Relaxed structures: MoSeTe

Sheets with different numbers of (100) layers were taken from layered MoSeTe, stacked as in the bulk. Indices refer to the conventional cell of the ordered crystal (Pmma). On the hexagonal axes of the simpler crystal in which Se and Te aren't told apart, (100) is of the type {0001}. Each sheet stands free in vacuum, and its atoms and in-plane lattice relaxed.

A sheet of MoSeTe (Pmma), 1 layer, relaxed in PBE+D3(BJ) (VASP):
6
Lattice="3.394 0 0 0 5.8594 0 0 0 16.6706" pbc="T T F"
Te 0 3.99 6.494
Se 1.697 1.077 6.675
Mo 0 1.993 8.335
Mo 1.697 5.028 8.335
Se 1.697 1.077 9.996
Te 0 3.99 10.177

A sheet of MoSeTe (Pmma), 2 layers, relaxed in PBE+D3(BJ) (VASP):
12
Lattice="3.392 0 0 0 5.8534 0 0 0 23.3183" pbc="T T F"
Te 0 3.985 6.477
Se 1.696 1.081 6.661
Mo 0 1.993 8.323
Mo 1.696 5.023 8.315
Se 1.696 1.072 9.982
Te 0 3.996 10.16
Te 0 1.857 13.159
Se 1.696 4.781 13.336
Mo 1.696 0.83 15.003
Mo 0 3.861 14.995
Se 1.696 4.773 16.657
Te 0 1.868 16.841
